Crystal record: CdCu3S4 (P4mm)

This crystal was built from CdSn3O4 (P4mm; itself made from SnO by substitution) by replacing O by S, then replacing Sn by Cu.

How was it computed?
VASP relaxed the cell in rev-vdW-DF2, with PBE PAW potentials (S, Cu, Cd), a 500 eV cutoff, Gaussian smearing of 0.1 eV.

Computing times, on virtual CPUs of a shared server
Method | k-points | One run
rev-vdW-DF2 (VASP) | 6×6×10 | not given
r2SCAN (GPAW) | 6×6×10 | 6.2 min on 4 CPUs
One run is the wall time to compute the 8-atom cell from scratch, at fixed geometry with those k-points, plus any analysis of its bands, orbitals and charges, which differs between methods.

An atom moved by 1.2 Å as the cell relaxed, so its bonds may not be those that it was built with. A machine-learned potential finds that this structure, once disturbed, distorts and gains at least 129 meV per atom. The density of states is a broadened average over interpolated bands, and can be 20% or more from the value at the Fermi level itself. The formation energy's elemental references include the S8 molecule.

Where are the atoms?
Tetragonal, P4mm (No. 99), with a = 6.406 Å, c = 3.725 Å
S 4d (0.251, 0.251, 0.036)
Cd 1b (1/2, 1/2, 0.585)
Cu 2c (0, 1/2, 0.145), 1a (0, 0, 0.982)

What does the calculation predict?
Property | rev-vdW-DF2
Formation energy (eV/atom) | −0.115
Volume per atom (Å³) | 19.11
Density of states at E_F (states/eV per atom) | 0.34

It has no band gap in rev-vdW-DF2, and the states at the Fermi level are mainly S p and Cu d.